Relaxed structures: InAlGa2Sb4

In InAlGa2Sb4, one Al atom in 4 was replaced by Si or Cd. All runs used one cell of 32 atoms, in which the atoms and the lattice relaxed.

Si substituting for Al in InAlGa2Sb4 (Pmm2), 1 in 4, relaxed in PBE (VASP):
{"group": "Fmm2", "cell": {"a": 17.846, "b": 17.958, "c": 12.683}, "sites": [["Al", "4a", 0, 0, 0.7495], ["Al", "8d", 0.2492, 0, 0.247], ["Ga", "16e", 0.1234, 0.1228, 0.4992], ["Ga", "16e", 0.1263, 0.1199, 0.0001], ["In", "8b", 0.25, 0.25, 0.2499], ["In", "8c", 0, 0.2494, 0.2522], ["Sb", "8c", 0, 0.1177, 0.1227], ["Sb", "8c", 0, 0.1204, 0.6224], ["Sb", "8d", 0.1225, 0, 0.3699], ["Sb", "8d", 0.126, 0, 0.8706], ["Sb", "16e", 0.1251, 0.249, 0.8886], ["Sb", "16e", 0.2489, 0.1196, 0.6204], ["Si", "4a", 0, 0, 0.248]]}

Cd substituting for Al in InAlGa2Sb4 (Pmm2), 1 in 4, relaxed in PBE (VASP):
{"group": "Fmm2", "cell": {"a": 17.908, "b": 17.921, "c": 12.716}, "sites": [["Al", "4a", 0, 0, 0.75], ["Al", "8c", 0, 0.2487, 0.7486], ["Cd", "4a", 0, 0, 0.2464], ["Ga", "16e", 0.1211, 0.1268, 0.9986], ["Ga", "16e", 0.1232, 0.1244, 0.5016], ["In", "8b", 0.25, 0.25, 0.2501], ["In", "8d", 0.2495, 0, 0.7526], ["Sb", "8c", 0, 0.1239, 0.628], ["Sb", "8c", 0, 0.1297, 0.1242], ["Sb", "8d", 0.1186, 0, 0.8804], ["Sb", "8d", 0.1224, 0, 0.3835], ["Sb", "16e", 0.1199, 0.2485, 0.378], ["Sb", "16e", 0.2486, 0.1249, 0.114]]}
